Tetragonal MnFeRh2 from first principles

MnFeRh2 was derived from MnFePt2 (Pmmm; itself made from NiFe by substitution) by replacing Pt by Rh.

Method
Quantum ESPRESSO relaxed the cell in PBEsol, with GBRV 1.5 ultrasoft PBEsol pseudopotentials, cutoffs of 45 Ry for the orbitals and 360 Ry for the density, and Gaussian smearing of 0.1 eV. That geometry also served for r2SCAN (VASP). A copy was also relaxed with the machine-learned potential MACE-MPA-0.

Computing times, on virtual CPUs of a shared server
Method | k-points | One run
PBEsol (Quantum ESPRESSO) | 8×8×7 | 4.3 min on 8 CPUs
r2SCAN (VASP) | 8×8×7 | not given
MACE-MPA-0 | n/a | under 1 s on 1 CPU
One run is the wall time to compute the 8-atom cell from scratch, at fixed geometry with those k-points, plus any analysis of its bands, orbitals and charges, which differs between methods.

The cell's proportions changed by 34% as it relaxed. The density of states is a broadened average over interpolated bands, and can be 20% or more from the value at the Fermi level itself. The formation energy's elemental references include antiferromagnetic fcc Mn. Bulk MnFeRh2 was computed with one antiparallel order, which can lower its symmetry. At its relaxed geometry under PBEsol, the parallel order ends about 65 meV per magnetic atom higher, and no other order was tried.

Structure
The crystal is tetragonal (P4/mmm). Its 8-atom cell in extended XYZ format, in Å:
8
Lattice="-3.0047 -3.0047 0 -3.0047 3.0047 0 0 0 -5.7728" pbc="T T T"
Mn 0 0 -2.886
Mn -3.005 0 -2.886
Fe 0 0 0
Fe -3.005 0 0
Rh -1.502 -1.502 -4.346
Rh -1.502 -1.502 -1.427
Rh -1.502 1.502 -4.346
Rh -1.502 1.502 -1.427

Properties
Property | PBEsol | MACE-MPA-0 | r2SCAN
Formation energy (eV/atom) | −0.057 | −0.140 | n/a
Volume per atom (Å³) | 13.03 | 13.94 | n/a
Bulk modulus (GPa) | n/a | 190 | n/a
Density of states within 0.4 eV of E_F (states/eV per atom) | 0.91 | n/a | 0.70

It has no band gap in PBEsol, and the states at the Fermi level are mainly Rh d and Mn d.

Stability
At 0 K, MACE-MPA-0 finds no imaginary vibration in a supercell of 64 atoms.